Relaxed structures: VS

Biaxial strain was applied to VS in the (010) plane. Positive strain is tensile. The atoms and the rest of the lattice relaxed, so that the only stress is the imposed one.

VS (Pnma), relaxed in r2SCAN (VASP):
{"group": "Pnma", "cell": {"a": 5.846, "b": 3.209, "c": 5.764}, "sites": [["S", "4c", 0.2173, 0.25, 0.5777], ["V", "4c", 0.0115, 0.25, 0.1933]]}

VS (Pnma), -0.8% biaxial strain in the (010) plane, relaxed in r2SCAN (VASP):
{"group": "Pnma", "cell": {"a": 5.804, "b": 3.23, "c": 5.714}, "sites": [["S", "4c", 0.216, 0.25, 0.5781], ["V", "4c", 0.0124, 0.25, 0.193]]}

VS (Pnma), -0.8% biaxial strain in the (010) plane, relaxed in PBEsol (VASP):
{"group": "Pnma", "cell": {"a": 5.727, "b": 3.173, "c": 5.674}, "sites": [["S", "4c", 0.2159, 0.25, 0.5764], ["V", "4c", 0.0116, 0.25, 0.1971]]}

VS (Pnma), -1.6% biaxial strain in the (010) plane, relaxed in r2SCAN (VASP):
{"group": "Pnma", "cell": {"a": 5.757, "b": 3.254, "c": 5.668}, "sites": [["S", "4c", 0.2146, 0.25, 0.5786], ["V", "4c", 0.0135, 0.25, 0.1924]]}

VS (Pnma), -1.6% biaxial strain in the (010) plane, relaxed in PBEsol (VASP):
{"group": "Pnma", "cell": {"a": 5.68, "b": 3.197, "c": 5.628}, "sites": [["S", "4c", 0.2145, 0.25, 0.5773], ["V", "4c", 0.0125, 0.25, 0.1965]]}

VS (Pnma), -2.4% biaxial strain in the (010) plane, relaxed in r2SCAN (VASP):
{"group": "Pnma", "cell": {"a": 5.71, "b": 3.283, "c": 5.622}, "sites": [["S", "4c", 0.2127, 0.25, 0.5792], ["V", "4c", 0.0151, 0.25, 0.1907]]}

VS (Pnma), -2.4% biaxial strain in the (010) plane, relaxed in PBEsol (VASP):
{"group": "Pnma", "cell": {"a": 5.634, "b": 3.223, "c": 5.582}, "sites": [["S", "4c", 0.2131, 0.25, 0.5784], ["V", "4c", 0.0134, 0.25, 0.1958]]}

VS (Pnma), -2.4% biaxial strain in the (010) plane, other dimensions held, relaxed in r2SCAN (VASP):
{"group": "Pnma", "cell": {"a": 5.71, "b": 3.21, "c": 5.622}, "sites": [["S", "4c", 0.2139, 0.25, 0.5784], ["V", "4c", 0.0127, 0.25, 0.1942]]}

VS (Pnma), -2.4% biaxial strain in the (010) plane, other dimensions held, relaxed in PBEsol (VASP):
{"group": "Pnma", "cell": {"a": 5.634, "b": 3.152, "c": 5.582}, "sites": [["S", "4c", 0.2131, 0.25, 0.5766], ["V", "4c", 0.0123, 0.25, 0.197]]}
